Trigonal InGa3Al4Sb8 from first principles

InGa3Al4Sb8 was modelled from InGa3Al4P8 (R3m; itself made from GaP by substitution) by replacing P by Sb.

r2SCAN: meta-GGA DFT (our DFT code), gave the structure
HSE06: hybrid DFT (our DFT code), at the r2SCAN geometry

Computing times, on virtual CPUs of a shared AMD EPYC server
Method | k-points | One run
r2SCAN (our DFT code) | 6×6×6 | 2 min on 2 CPUs
MVS (VASP) | 6×6×6 | not given
HSE06 (our DFT code) | 4×4×4 | 74 s on 8 CPUs
One run is the wall time to compute the 16-atom cell from scratch, at fixed geometry with those k-points, plus any analysis of its bands, orbitals and charges, which differs between methods.

Spin-orbit coupling is left out of the properties listed below, though the crystal holds Sb. For the thermal conductivity, force constants were fitted to randomly displaced supercells, with k-meshes of their own, for the phonons' Boltzmann equation with three-phonon, four-phonon and isotope scattering. The crystal is perfect, ordered and at its 0 K volume, and conduction and scattering by electrons are left out. With r2SCAN or PBEsol, half of about 90 measured crystals came within a fifth and nine in ten within a factor of 2, not counting the softest and most anharmonic, for which no value is given. Where no program gave Born charges under r2SCAN, PBEsol's were used, which in eleven tests changed a value by up to 4%. A random alloy can conduct several times less than an ordered one, and tens of times less if its masses differ widely. A learned potential lacks long-range dipole forces, and is typically 10 to 25% from DFT.

Property | r2SCAN | HSE06
Band gap (eV) | 0.50 | 0.84
Formation energy (eV/atom) | −0.240 | n/a
Volume per atom (Å³) | 29.92 | n/a
Mean lattice thermal conductivity at 300 K (W/(m K)) | 19.2 | n/a

In r2SCAN the gap is direct; the valence edge is mainly Sb p; the conduction edge is mainly Ga s and Sb s. MVS in the program VASP disagrees on the band gap, giving 1.35 eV. Local-orbital LDA in the program CP2K disagrees on the band gap, giving 0.05 eV. mBJ in the program VASP has no result, as it failed a test of convergence. The hybrid DD-RSH-CAM in our DFT code has no result, as it needs a permittivity, and no sound one was reached.

At 0 K, r2SCAN finds no imaginary vibration at the zone centre.

The crystal is trigonal, R3m (No. 160, hexagonal axes), with a = 4.391 Å, c = 86.015 Å. Its sites are Al 3a (0, 0, 0.6233), 3a (0, 0, 0.5002), 3a (0, 0, 0.7512), 3a (0, 0, 0.3766); Sb 3a (0, 0, 0.9668), 3a (0, 0, 0.5922), 3a (0, 0, 0.2179), 3a (0, 0, 0.8436), 3a (0, 0, 0.4691), 3a (0, 0, 0.0947), 3a (0, 0, 0.7201), 3a (0, 0, 0.3457); Ga 3a (0, 0, 0.2488), 3a (0, 0, 0.8746), 3a (0, 0, 0.1256); In 3a (0, 0, 0.9996).